Relaxed structures: CrIr4

Films of CrIr4 with (001) faces were cut to different thicknesses. Each has the bulk's composition, and bare surfaces. The in-plane lattice was held at the bulk's, and all atoms relaxed.

CrIr4 (I4/m), relaxed in r2SCAN:
{"group": "I4/m", "cell": {"a": 6.008, "c": 3.787}, "sites": [["Cr", "2a", 0, 0, 0], ["Ir", "8h", 0.1034, 0.7061, 0.5]]}

The (001) surface of CrIr4 (I4/m), 3.8 Å film, spin-polarized, relaxed in r2SCAN (doubtful):
10
Lattice="6.0084 0 0 0 6.0084 0 0 0 14.8863" pbc="T T F"
Cr 3.004 3.004 6.407
Ir 1.739 0.538 6.604
Ir 5.47 1.739 6.604
Ir 0.538 4.27 6.604
Ir 4.27 5.47 6.604
Ir 3.543 1.265 8.282
Ir 1.265 2.466 8.282
Ir 4.743 3.543 8.282
Ir 2.466 4.743 8.282
Cr 0 0 8.479

The (001) surface of CrIr4 (I4/m), 3.8 Å film, spin-polarized, relaxed in PBEsol:
10
Lattice="5.9853 0 0 0 5.9853 0 0 0 14.8863" pbc="T T F"
Ir 1.754 0.542 6.591
Ir 5.444 1.754 6.591
Cr 2.993 2.993 6.645
Ir 0.542 4.231 6.591
Ir 4.231 5.444 6.591
Cr 0 0 8.241
Ir 3.534 1.238 8.296
Ir 1.238 2.451 8.296
Ir 4.747 3.534 8.296
Ir 2.451 4.747 8.296

The (001) surface of CrIr4 (I4/m), 5.7 Å film, spin-polarized, relaxed in r2SCAN:
15
Lattice="6.0084 0 0 0 6.0084 0 0 0 16.7725" pbc="T T F"
Cr 3.004 3.004 6.441
Ir 1.759 0.555 6.565
Ir 5.453 1.759 6.565
Ir 0.555 4.25 6.565
Ir 4.25 5.453 6.565
Cr 0 0 8.386
Ir 3.567 1.219 8.386
Ir 1.219 2.442 8.386
Ir 4.79 3.567 8.386
Ir 2.442 4.79 8.386
Ir 1.759 0.555 10.207
Ir 5.453 1.759 10.207
Ir 0.555 4.25 10.207
Ir 4.25 5.453 10.207
Cr 3.004 3.004 10.331

The (001) surface of CrIr4 (I4/m), 5.7 Å film, spin-polarized, relaxed in PBEsol:
15
Lattice="5.9853 0 0 0 5.9853 0 0 0 16.7725" pbc="T T F"
Ir 1.758 0.582 6.581
Ir 5.404 1.758 6.581
Cr 2.993 2.993 6.569
Ir 0.582 4.228 6.581
Ir 4.228 5.404 6.581
Cr 0 0 8.386
Ir 3.575 1.216 8.386
Ir 1.216 2.411 8.386
Ir 4.77 3.575 8.386
Ir 2.411 4.77 8.386
Ir 1.758 0.582 10.192
Ir 5.404 1.758 10.192
Cr 2.993 2.993 10.204
Ir 0.582 4.228 10.192
Ir 4.228 5.404 10.192

The (001) surface of CrIr4 (I4/m), 7.5 Å film, spin-polarized, relaxed in r2SCAN:
20
Lattice="6.0084 0 0 0 6.0084 0 0 0 18.6587" pbc="T T F"
Cr 3.004 3.004 6.396
Ir 1.768 0.57 6.548
Ir 5.439 1.768 6.548
Ir 0.57 4.24 6.548
Ir 4.24 5.439 6.548
Cr 0 0 8.33
Ir 3.588 1.214 8.359
Ir 1.214 2.421 8.359
Ir 4.795 3.588 8.359
Ir 2.421 4.795 8.359
Ir 1.79 0.583 10.3
Ir 5.425 1.79 10.3
Cr 3.004 3.004 10.328
Ir 0.583 4.218 10.3
Ir 4.218 5.425 10.3
Ir 3.574 1.236 12.111
Ir 1.236 2.435 12.111
Ir 4.772 3.574 12.111
Ir 2.435 4.772 12.111
Cr 0 0 12.262

The (001) surface of CrIr4 (I4/m), 7.5 Å film, spin-polarized, relaxed in PBEsol:
20
Lattice="5.9853 0 0 0 5.9853 0 0 0 18.6587" pbc="T T F"
Ir 1.763 0.585 6.579
Ir 5.401 1.763 6.579
Cr 2.993 2.993 6.585
Ir 0.585 4.223 6.579
Ir 4.223 5.401 6.579
Cr 0 0 8.301
Ir 3.594 1.227 8.359
Ir 1.227 2.392 8.359
Ir 4.758 3.594 8.359
Ir 2.392 4.758 8.359
Ir 1.765 0.601 10.3
Ir 5.384 1.765 10.3
Ir 0.601 4.22 10.3
Ir 4.22 5.384 10.3
Cr 2.993 2.993 10.357
Cr 0 0 12.074
Ir 3.577 1.23 12.08
Ir 1.23 2.408 12.08
Ir 4.755 3.577 12.08
Ir 2.408 4.755 12.08

The (001) surface of CrIr4 (I4/m), 9.4 Å film, spin-polarized, relaxed in r2SCAN:
25
Lattice="6.0084 0 0 0 6.0084 0 0 0 20.545" pbc="T T F"
Cr 3.004 3.004 6.407
Ir 1.771 0.564 6.534
Ir 5.444 1.771 6.534
Ir 0.564 4.237 6.534
Ir 4.237 5.444 6.534
Cr 0 0 8.313
Ir 3.598 1.214 8.35
Ir 1.214 2.41 8.35
Ir 4.795 3.598 8.35
Ir 2.41 4.795 8.35
Ir 1.791 0.608 10.272
Ir 5.4 1.791 10.272
Cr 3.004 3.004 10.272
Ir 0.608 4.217 10.272
Ir 4.217 5.4 10.272
Cr 0 0 12.232
Ir 3.598 1.214 12.195
Ir 1.214 2.41 12.195
Ir 4.795 3.598 12.195
Ir 2.41 4.795 12.195
Ir 1.771 0.564 14.011
Ir 5.444 1.771 14.011
Ir 0.564 4.237 14.011
Ir 4.237 5.444 14.011
Cr 3.004 3.004 14.138

The (001) surface of CrIr4 (I4/m), 9.4 Å film, spin-polarized, relaxed in PBEsol:
25
Lattice="5.9853 0 0 0 5.9853 0 0 0 20.545" pbc="T T F"
Cr 2.993 2.993 6.537
Ir 1.766 0.582 6.576
Ir 5.403 1.766 6.576
Ir 0.582 4.219 6.576
Ir 4.219 5.403 6.576
Cr 0 0 8.29
Ir 3.594 1.223 8.378
Ir 1.223 2.391 8.378
Ir 4.762 3.594 8.378
Ir 2.391 4.762 8.378
Ir 1.772 0.621 10.272
Ir 5.365 1.772 10.272
Cr 2.993 2.993 10.272
Ir 0.621 4.213 10.272
Ir 4.213 5.365 10.272
Ir 3.594 1.223 12.167
Ir 1.223 2.391 12.167
Ir 4.762 3.594 12.167
Ir 2.391 4.762 12.167
Cr 0 0 12.255
Ir 1.766 0.582 13.969
Ir 5.403 1.766 13.969
Cr 2.993 2.993 14.008
Ir 0.582 4.219 13.969
Ir 4.219 5.403 13.969
